Ti4N2AsSb (P-6m2)

The starting structure is a calculated one from the Open Quantum Materials Database.

Method
r2SCAN: meta-GGA DFT (our DFT code), gave the structure
HSE06: hybrid DFT (our DFT code), relaxed for itself
PBEsol: plane-wave DFT (our DFT code), relaxed for itself

Computing times, on virtual CPUs of a shared Intel Xeon server
Method | k-points | One run
r2SCAN (our DFT code) | 13×13×3 | 56 s on 1 CPU
PBEsol (our DFT code) | 13×13×3 | 41 s on 1 CPU
LAK (VASP) | 13×13×3 | not given
mBEEF (VASP) | 13×13×3 | not given
HSE03 (our DFT code) | 11×11×3 | 44 s on 6 CPUs
HSE06 (our DFT code) | 11×11×3 | 43 s on 6 CPUs
PBEsol+DMFT (w2dynamics) | 18×18×4 | not given
One run is the wall time to compute the 8-atom cell from scratch, at fixed geometry with those k-points, plus any analysis of its bands, orbitals and charges, which differs between methods. DMFT's k-points and times are for primitive cells, which can have fewer atoms, and one run covers its bands and all the iterations of its loop.

The resistivity is only the part that phonons cause in a perfect, ordered crystal, by the Boltzmann equation with harmonic phonons and no thermal expansion. In tests, half of 74 compounds measured 1.1 to 2 times r2SCAN's value, or 1.2 to 2.1 times PBEsol's, in part from their defects. A quarter measured more, carbides often several times as much, and a few about a third less than was computed. The mean over directions is the inverse of the mean conductivity, and is near a polycrystal's value. HSE06 tends to make a metal's bands too wide and its moments too large, so a GGA is often nearer to measurement. The density of states is a broadened average over interpolated bands, and can be 20% or more from the value at the Fermi level itself.

Properties
Property | r2SCAN | HSE06 | PBEsol
Formation energy (eV/atom) | −1.292 | −1.252 | −1.314
Volume per atom (Å³) | 13.66 | 13.41 | 13.33
Resistivity from phonons at 300 K (mean over directions), in μΩ cm | 35.3 | n/a | 23.6
Bulk modulus (GPa) | n/a | n/a | 174
Density of states at E_F (states/eV per atom) | 0.50 | 0.34 | 0.51

It has no band gap in r2SCAN, and the states at the Fermi level are mainly Ti d. It has none in HSE03 or HSE06 either. Dynamical mean-field theory (PBEsol+DMFT in w2dynamics; U = 4.6 eV and J = 0.57 eV on Ti d; a static U of 2 eV on As p and 6 eV on N p and 2 eV on Sb p) describes the paramagnet at 600 K. Such results depend on U and J, and some true Mott insulators stay metals. The paramagnet is a Fermi liquid. It has a mass enhancement of 1.2 and no large unscreened d moment.

Stability
At 0 K, r2SCAN finds no imaginary vibration in a supercell of 400 atoms.

Structure
The crystal is hexagonal (P-6m2). Its primitive cell in extended XYZ format, in Å:
8
Lattice="3.2201 0 0 -1.6101 2.7887 0 0 0 12.1684" pbc="T T T"
N 1.61 0.93 3.19
N 1.61 0.93 8.978
Ti 0 0 4.251
Ti 0 0 7.917
Ti 0 1.859 2.169
Ti 0 1.859 9.999
As 0 1.859 6.084
Sb 0 0 0